Relaxed structures: TaCoGe

The Ge and Ta atoms of TaCoGe were arranged in different patterns on the sites that they share. All patterns used one cell of 12 atoms with 8 of these sites, and the atoms and the lattice relaxed.

TaCoGe (F-43m), relaxed in r2SCAN (VASP):
{"group": "F-43m", "cell": {"a": 5.664}, "sites": [["Co", "4d", 0.25, 0.25, 0.75], ["Ge", "4b", 0, 0, 0.5], ["Ta", "4a", 0, 0, 0]]}

TaCoGe (F-43m), relaxed in PBEsol (VASP):
{"group": "F-43m", "cell": {"a": 5.643}, "sites": [["Co", "4d", 0.25, 0.25, 0.75], ["Ge", "4b", 0, 0, 0.5], ["Ta", "4a", 0, 0, 0]]}

TaCoGe (P42/mmc), relaxed in r2SCAN (VASP):
{"group": "P4_2/mmc", "cell": {"a": 3.984, "c": 5.939}, "sites": [["Co", "2d", 0, 0.5, 0.5], ["Ge", "2e", 0, 0, 0.25], ["Ta", "2f", 0.5, 0.5, 0.25]]}

TaCoGe (P42/mmc), relaxed in PBEsol (VASP):
{"group": "P4_2/mmc", "cell": {"a": 3.97, "c": 5.901}, "sites": [["Co", "2d", 0, 0.5, 0.5], ["Ge", "2e", 0, 0, 0.25], ["Ta", "2f", 0.5, 0.5, 0.25]]}

TaCoGe (P-43m), relaxed in PBEsol (VASP):
{"group": "P-43m", "cell": {"a": 5.744}, "sites": [["Co", "4e", 0.2426, 0.2426, 0.2426], ["Ge", "1b", 0.5, 0.5, 0.5], ["Ge", "3c", 0, 0.5, 0.5], ["Ta", "1a", 0, 0, 0], ["Ta", "3d", 0, 0, 0.5]]}

TaCoGe (P4222), relaxed in PBEsol (VASP):
{"group": "P4_222", "cell": {"a": 5.721, "c": 5.76}, "sites": [["Co", "4n", 0.2454, 0.2454, 0.25], ["Ge", "2b", 0.5, 0.5, 0], ["Ge", "2c", 0, 0.5, 0], ["Ta", "2a", 0, 0, 0], ["Ta", "2d", 0, 0.5, 0.5]]}
